Relaxed structures: NbCo2Al

Films of NbCo2Al with (110) faces were cut to different thicknesses. Each has the bulk's composition, and bare surfaces. The in-plane lattice was held at the bulk's, and all atoms relaxed.

The (110) surface of NbCo2Al (Fm-3m), 4.2 Å film, spin-polarized, relaxed in PBEsol:
8
Lattice="4.1685 0 0 0 5.8952 0 0 0 15.0843" pbc="T T F"
Al 2.084 0 6.427
Nb 2.084 2.948 6.541
Co 0 1.392 6.668
Co 0 4.503 6.668
Co 2.084 1.555 8.416
Co 2.084 4.34 8.416
Nb 0 0 8.543
Al 0 2.948 8.657

The (110) surface of NbCo2Al (Fm-3m), 6.3 Å film, spin-polarized, relaxed in PBEsol:
12
Lattice="4.1685 0 0 0 5.8952 0 0 0 17.1685" pbc="T T F"
Al 2.084 0 6.444
Nb 2.084 2.948 6.494
Co 0 1.463 6.679
Co 0 4.432 6.679
Nb 0 0 8.584
Co 2.084 1.574 8.584
Al 0 2.948 8.584
Co 2.084 4.321 8.584
Co 0 1.463 10.49
Co 0 4.432 10.49
Al 2.084 0 10.724
Nb 2.084 2.948 10.675

The (110) surface of NbCo2Al (Fm-3m), 8.3 Å film, spin-polarized, relaxed in PBEsol:
16
Lattice="4.1685 0 0 0 5.8952 0 0 0 19.2528" pbc="T T F"
Al 2.084 0 6.432
Nb 2.084 2.948 6.499
Co 0 1.476 6.698
Co 0 4.419 6.698
Nb 0 0 8.562
Co 2.084 1.518 8.562
Al 0 2.948 8.62
Co 2.084 4.377 8.562
Al 2.084 0 10.633
Co 0 1.43 10.69
Nb 2.084 2.948 10.691
Co 0 4.466 10.69
Co 2.084 1.472 12.554
Co 2.084 4.424 12.554
Nb 0 0 12.753
Al 0 2.948 12.821
